Trigonal Zr5C2As3 from first principles

This crystal was built from Zr5C2N3 (R-3m; itself made from ZrN by substitution) by replacing N by As.

Method
Structure relaxed by PBEsol in the program VASP. Relaxed separately: the machine-learned potential MACE-MPA-0.

Computing times, on virtual CPUs of a shared server
Method | k-points | One run
PBEsol (VASP) | 11×11×11 | 2.7 min on 6 CPUs
LAK (VASP) | 11×11×11 | 4.4 min on 12 CPUs
MACE-MPA-0 | n/a | under 1 s on 1 CPU
One run is the wall time to compute the 10-atom cell from scratch, at fixed geometry with those k-points, plus any analysis of its bands, orbitals and charges, which differs between methods.

The density of states is a broadened average over interpolated bands, and can be 20% or more from the value at the Fermi level itself. The formation energy's elemental references include diamond-cubic C.

Structure
The crystal is trigonal (R-3m). Its primitive cell in POSCAR format:
Zr5C2As3
1.0
1.7672 3.0608 0
-3.5344 0 0
1.7672 -1.0203 15.4825
C As Zr
2 3 5
Direct
0.1958 0.3915 0.5873
0.8042 0.6085 0.4127
0.5933 0.1866 0.7799
0 0 0
0.4067 0.8134 0.2201
0.8868 0.7736 0.6604
0.2974 0.5948 0.8923
0.7026 0.4052 0.1077
0.1132 0.2264 0.3396
0.5 0 0.5

Properties
Formation energy (eV/atom): PBEsol gives −0.996, MACE-MPA-0 gives −0.934
Volume per atom (Å³): PBEsol gives 16.75, MACE-MPA-0 gives 17.16
Bulk modulus (GPa): MACE-MPA-0 gives 151
Density of states at E_F (states/eV per atom): PBEsol gives 0.33

It has no band gap in PBEsol, and the states at the Fermi level are mainly Zr d.

Stability
At 0 K, MACE-MPA-0 finds it unstable, with imaginary vibration in a supercell of 40 atoms (down to 35i cm⁻¹).